Trigonal Cd2AsI from first principles

This crystal was built from Cd2AsCl (P3m1; itself made from CdS by substitution) by replacing Cl by I.

Structure relaxed by PBE in the program VASP. Also run on that structure: the hybrid HSE06 (VASP) and r2SCAN (GPAW). Relaxed separately: the machine-learned potential SevenNet-0.

Computing times, on virtual CPUs of a shared server
Method | k-points | One run
PBE (VASP) | 8×8×4 | not given
r2SCAN (GPAW) | 8×8×4 | 4.2 min on 2 CPUs
HSE06 (VASP) | 4×4×2 | not given
SevenNet-0 | n/a | under 1 s on 1 CPU
One run is the wall time to compute the 4-atom cell from scratch, at fixed geometry with those k-points, plus any analysis of its bands, orbitals and charges, which differs between methods.

Spin-orbit coupling is left out of the properties listed below, though the crystal holds I. The formation energy's elemental references include the I2 molecule.

The crystal is trigonal (P3m1). Its primitive cell in JSON:
{"lattice_angstrom": [[4.5699, 0.0, 0.0], [-2.285, 3.9577, 0.0], [0.0, 0.0, 7.9601]], "species": ["I", "As", "Cd", "Cd"], "fractional": [[0.6667, 0.3333, 0.3755], [0.0, 0.0, 0.8952], [0.0, 0.0, 0.5718], [0.6667, 0.3333, 0.9115]]}

At 0 K, PBE finds no imaginary vibration at the zone centre.

Property | Method and value
Band gap (eV) | PBE gives 0.00, HSE06 gives 0.53, r2SCAN gives 0.15
Formation energy (eV/atom) | PBE gives −0.310, SevenNet-0 gives −0.326
Volume per atom (Å³) | PBE gives 35.99, SevenNet-0 gives 36.32
Bulk modulus (GPa) | PBE gives 16, SevenNet-0 gives 17
Shear modulus (GPa) | PBE gives 6, SevenNet-0 gives 6
Highest TO phonon at Γ (cm⁻¹) | PBE gives 201, SevenNet-0 gives 196

It has no band gap in PBE.